Relaxed structures: Cd2OSe

In Cd2OSe, every Cd atom was replaced by Sr, Ba or Pb. Each began in the structure of Cd2OSe, and the atoms and the lattice relaxed within its symmetry.

Cd2OSe (P4/nmm), unstable to distortion according to a learned potential, relaxed in HSE06 (VASP):
{"group": "P4/nmm", "origin": 2, "cell": {"a": 4.286, "c": 8.269}, "sites": [["Cd", "2a", 0.25, 0.75, 0], ["Cd", "2c", 0.25, 0.25, 0.6428], ["O", "2c", 0.25, 0.25, 0.912], ["Se", "2c", 0.25, 0.25, 0.3247]]}

Cd2OSe (P4/nmm), unstable to distortion according to a learned potential, relaxed in BEEF-vdW (VASP):
{"group": "P4/nmm", "origin": 2, "cell": {"a": 4.367, "c": 8.441}, "sites": [["Cd", "2a", 0.25, 0.75, 0], ["Cd", "2c", 0.25, 0.25, 0.6427], ["O", "2c", 0.25, 0.25, 0.9115], ["Se", "2c", 0.25, 0.25, 0.326]]}

Sr2OSe (P4/nmm), unstable to distortion according to a learned potential, relaxed in HSE06 (VASP):
{"group": "P4/nmm", "origin": 2, "cell": {"a": 4.648, "c": 9.222}, "sites": [["O", "2c", 0.25, 0.25, 0.9126], ["Se", "2c", 0.25, 0.25, 0.3127], ["Sr", "2a", 0.25, 0.75, 0], ["Sr", "2c", 0.25, 0.25, 0.6578]]}

Sr2OSe (P4/nmm), unstable to distortion according to a learned potential, relaxed in PBEsol (GPAW):
{"group": "P4/nmm", "origin": 2, "cell": {"a": 4.612, "c": 9.119}, "sites": [["O", "2c", 0.25, 0.25, 0.9116], ["Se", "2c", 0.25, 0.25, 0.3097], ["Sr", "2a", 0.25, 0.75, 0], ["Sr", "2c", 0.25, 0.25, 0.6565]]}

Sr2OSe (P4/nmm), unstable to distortion according to a learned potential, relaxed in r2SCAN (VASP):
{"group": "P4/nmm", "origin": 2, "cell": {"a": 4.651, "c": 9.226}, "sites": [["O", "2c", 0.25, 0.25, 0.9122], ["Se", "2c", 0.25, 0.25, 0.3114], ["Sr", "2a", 0.25, 0.75, 0], ["Sr", "2c", 0.25, 0.25, 0.6573]]}

Sr2OSe (P4/nmm), unstable to distortion according to a learned potential, relaxed in BEEF-vdW (VASP):
{"group": "P4/nmm", "origin": 2, "cell": {"a": 4.71, "c": 9.34}, "sites": [["O", "2c", 0.25, 0.25, 0.913], ["Se", "2c", 0.25, 0.25, 0.3136], ["Sr", "2a", 0.25, 0.75, 0], ["Sr", "2c", 0.25, 0.25, 0.6577]]}

Ba2OSe (P4/nmm), unstable to distortion according to a learned potential, relaxed in HSE06 (VASP) (doubtful: two programs disagree under PBEsol):
{"group": "P4/nmm", "origin": 2, "cell": {"a": 4.922, "c": 9.727}, "sites": [["Ba", "2a", 0.25, 0.75, 0], ["Ba", "2c", 0.25, 0.25, 0.6574], ["O", "2c", 0.25, 0.25, 0.9068], ["Se", "2c", 0.25, 0.25, 0.3035]]}

Ba2OSe (P4/nmm), unstable to distortion according to a learned potential, relaxed in PBEsol (GPAW) (doubtful: two programs disagree under PBEsol):
{"group": "P4/nmm", "origin": 2, "cell": {"a": 4.891, "c": 9.683}, "sites": [["Ba", "2a", 0.25, 0.75, 0], ["Ba", "2c", 0.25, 0.25, 0.6548], ["O", "2c", 0.25, 0.25, 0.9057], ["Se", "2c", 0.25, 0.25, 0.3014]]}

Ba2OSe (P4/nmm), unstable to distortion according to a learned potential, relaxed in r2SCAN (VASP) (doubtful: two programs disagree under PBEsol):
{"group": "P4/nmm", "origin": 2, "cell": {"a": 4.93, "c": 9.739}, "sites": [["Ba", "2a", 0.25, 0.75, 0], ["Ba", "2c", 0.25, 0.25, 0.6566], ["O", "2c", 0.25, 0.25, 0.906], ["Se", "2c", 0.25, 0.25, 0.3019]]}

Ba2OSe (P4/nmm), unstable to distortion according to a learned potential, relaxed in BEEF-vdW (VASP):
{"group": "P4/nmm", "origin": 2, "cell": {"a": 4.992, "c": 9.833}, "sites": [["Ba", "2a", 0.25, 0.75, 0], ["Ba", "2c", 0.25, 0.25, 0.6573], ["O", "2c", 0.25, 0.25, 0.9073], ["Se", "2c", 0.25, 0.25, 0.3042]]}

Pb2OSe (P4/nmm), unstable to distortion according to a learned potential, relaxed in PBEsol (GPAW):
{"group": "P4/nmm", "origin": 2, "cell": {"a": 4.561, "c": 9.242}, "sites": [["O", "2c", 0.25, 0.25, 0.899], ["Pb", "2a", 0.25, 0.75, 0], ["Pb", "2c", 0.25, 0.25, 0.6562], ["Se", "2c", 0.25, 0.25, 0.2906]]}

Pb2OSe (P4/nmm), unstable to distortion according to a learned potential, relaxed in r2SCAN (VASP):
{"group": "P4/nmm", "origin": 2, "cell": {"a": 4.615, "c": 9.405}, "sites": [["O", "2c", 0.25, 0.25, 0.9001], ["Pb", "2a", 0.25, 0.75, 0], ["Pb", "2c", 0.25, 0.25, 0.6621], ["Se", "2c", 0.25, 0.25, 0.2868]]}

Pb2OSe (P4/nmm), unstable to distortion according to a learned potential, relaxed in BEEF-vdW (VASP):
{"group": "P4/nmm", "origin": 2, "cell": {"a": 4.7, "c": 9.492}, "sites": [["O", "2c", 0.25, 0.25, 0.902], ["Pb", "2a", 0.25, 0.75, 0], ["Pb", "2c", 0.25, 0.25, 0.6601], ["Se", "2c", 0.25, 0.25, 0.2926]]}
